Computed properties of LaYGa2O6 (Fm-3m)

LaYGa2O6 was modelled from LaYAl2O6 (Fm-3m; itself made from LaAlO3 by substitution) by replacing Al by Ga.

Structure relaxed by PBEsol in the program VASP. Also run on that structure: the hybrid HSE06@PBE (GPAW) and rSCAN (VASP). Relaxed separately: the machine-learned potential MACE-MPA-0.

Computing times, on virtual CPUs of a shared server
Method | k-points | One run
PBEsol (VASP) | 8×8×8 | not given
rSCAN (VASP) | 8×8×8 | not given
HSE06@PBE (GPAW) | 4×4×4 | 4.7 min on 4 CPUs
MACE-MPA-0 | n/a | under 1 s on 1 CPU
One run is the wall time to compute the 10-atom cell from scratch, at fixed geometry with those k-points, plus any analysis of its bands, orbitals and charges, which differs between methods.

A machine-learned potential finds that this structure, once disturbed, distorts and gains at least 146 meV per atom.

The crystal is cubic, Fm-3m (No. 225), with a = 7.660 Å. Its sites are O 24d (0, 1/4, 1/4); Ga 8c (1/4, 1/4, 1/4); Y 4a (0, 0, 0); La 4b (0, 0, 1/2). Ga has 6 O at 1.92 Å.

Property | Method and value
Band gap (eV) | PBEsol gives 2.96, HSE06@PBE gives 4.79, rSCAN gives 3.51
Formation energy (eV/atom) | PBEsol gives −2.663, MACE-MPA-0 gives −2.684
Volume per atom (Å³) | PBEsol gives 11.24, MACE-MPA-0 gives 11.67
Bulk modulus (GPa) | MACE-MPA-0 gives 189
Harmonic-mean electron mass (m_e) | PBEsol gives 0.520
Harmonic-mean hole mass (m_e) | PBEsol gives 0.79

In PBEsol the gap is direct; the valence edge is mainly O p; the conduction edge is mainly Y d and La d.

At 0 K, MACE-MPA-0 finds it unstable, with imaginary vibration at the zone centre (down to 274i cm⁻¹).